Relaxed structures: Ge2Si3

In Ge2Si3, one Si atom in 18 (site 2 of 3) was replaced by Mg or P. All runs used one cell of 30 atoms, in which the atoms and the lattice relaxed.

Mg substituting for Si (site 2 of 3) in Ge2Si3 (C2/m), 1 in 18, relaxed in PBE (GPAW):
30
Lattice="6.5986 -5.9385 -0.0105 6.5986 5.9385 -0.0105 -4.8124 0 8.4967" pbc="T T T"
Si 7.759 0.023 0.249
Si 7.759 3.936 0.249
Mg 7.756 -3.959 0.305
Si 8.308 1.98 1.505
Si 8.389 -1.801 1.592
Si 1.79 -0.179 1.602
Ge 4.126 -3.959 1.839
Ge 4.191 -0.012 1.797
Ge 4.191 3.971 1.797
Ge 4.809 1.98 3.145
Ge 4.856 -1.981 3.155
Ge -1.742 0.002 3.165
Si 7.252 -1.95 3.649
Si 7.192 1.98 3.606
Si 0.654 -0.029 3.66
Si 1.227 1.98 4.846
Si 1.149 -2.013 4.899
Si 7.747 0.034 4.889
Ge 3.564 -2.014 5.273
Ge 10.163 0.035 5.262
Ge 3.599 1.98 5.311
Ge 4.281 -3.959 6.606
Ge 4.19 -0.033 6.633
Ge 4.19 3.992 6.633
Si 0.081 1.98 6.917
Si 0.008 -1.981 6.993
Si 6.607 0.002 6.983
Si 0.438 -3.959 8.209
Si 0.617 0.008 8.185
Si 0.617 3.951 8.185

P substituting for Si (site 2 of 3) in Ge2Si3 (C2/m), 1 in 18, relaxed in PBE (GPAW):
30
Lattice="6.5182 -5.9278 0.0034 6.5182 5.9278 0.0034 -4.7361 0 8.3797" pbc="T T T"
P 7.67 -3.952 0.287
Si 7.668 0.002 0.279
Si 7.668 3.95 0.279
Si 8.233 -1.977 1.473
Si 1.715 0.001 1.47
Si 8.252 1.976 1.483
Ge 4.138 -3.952 1.814
Ge 4.123 0.016 1.804
Ge 4.123 3.935 1.804
Ge 4.75 -1.972 3.132
Ge 4.777 1.976 3.135
Ge 4.75 5.924 3.132
Si 7.128 -1.989 3.571
Si 0.61 0.013 3.568
Si 7.16 1.976 3.581
Si 1.157 -1.966 4.784
Si 7.675 -0.01 4.788
Si 1.13 1.976 4.807
Ge 3.519 -1.946 5.28
Ge 3.516 1.976 5.263
Ge 3.519 5.898 5.28
Ge 4.17 -3.952 6.557
Ge 4.191 0.023 6.595
Ge 4.191 3.928 6.595
Si 0.088 -1.971 6.896
Si 6.606 -0.005 6.899
Si 0.058 1.976 6.926
Si 0.65 -3.952 8.103
Si 0.635 -0.002 8.107
Si 0.635 3.954 8.107
